Orthorhombic Li3Au2F5 from first principles

This crystal was derived from Li3Ag2F5 (Immm; itself made from LiF by substitution) by replacing Ag by Au.

We optimised the atoms and lattice with plane-wave PBEsol, keeping the symmetry. For comparison we relaxed it with the machine-learned potential PET-MAD-S 1.6.

Computing times, on virtual CPUs of a shared Intel Xeon (Granite Rapids) server
Method | k-points | One run
PBEsol | 10×10×10 | 2.7 min on 1 CPU
r2SCAN | 10×10×10 | 4.1 min on 1 CPU
PET-MAD-S 1.6 | n/a | under 1 s on 1 CPU
One run is the wall time to compute the 10-atom cell from scratch, at fixed geometry with those k-points, plus any analysis of its bands, orbitals and charges, which differs between methods.

The cell's proportions changed by 34% as it relaxed. A machine-learned potential finds that this structure, once disturbed, distorts and gains at least 24 meV per atom. The density of states is a broadened average over interpolated bands, and can be 20% or more from the value at the Fermi level itself.

The crystal is orthorhombic (Immm). Its primitive cell in JSON:
{"lattice_angstrom": [[0.0, -2.8814, 0.0], [-3.7622, 0.0, 0.0], [1.8811, 1.4407, -9.5091]], "species": ["Li", "Li", "Li", "F", "F", "F", "F", "F", "Au", "Au"], "fractional": [[0.0725, 0.0725, 0.145], [0.9275, 0.9275, 0.855], [0.5, 0.5, 0.0], [0.9243, 0.4243, 0.8487], [0.6467, 0.1467, 0.2935], [0.5, 0.0, 0.0], [0.3533, 0.8533, 0.7065], [0.0757, 0.5757, 0.1513], [0.7089, 0.7089, 0.4178], [0.2911, 0.2911, 0.5822]]}

Property | PBEsol | PET-MAD-S 1.6
Formation energy (eV/atom) | −1.910 | −2.130
Volume per atom (Å³) | 10.31 | 10.43
Density of states within 0.4 eV of E_F (states/eV per atom) | 0.24 | n/a

It has no band gap in PBEsol, and the states at the Fermi level are mainly Au d and F p.

At 0 K, PET-MAD-S 1.6 finds it unstable, with imaginary vibration at the zone centre (down to 69i cm⁻¹).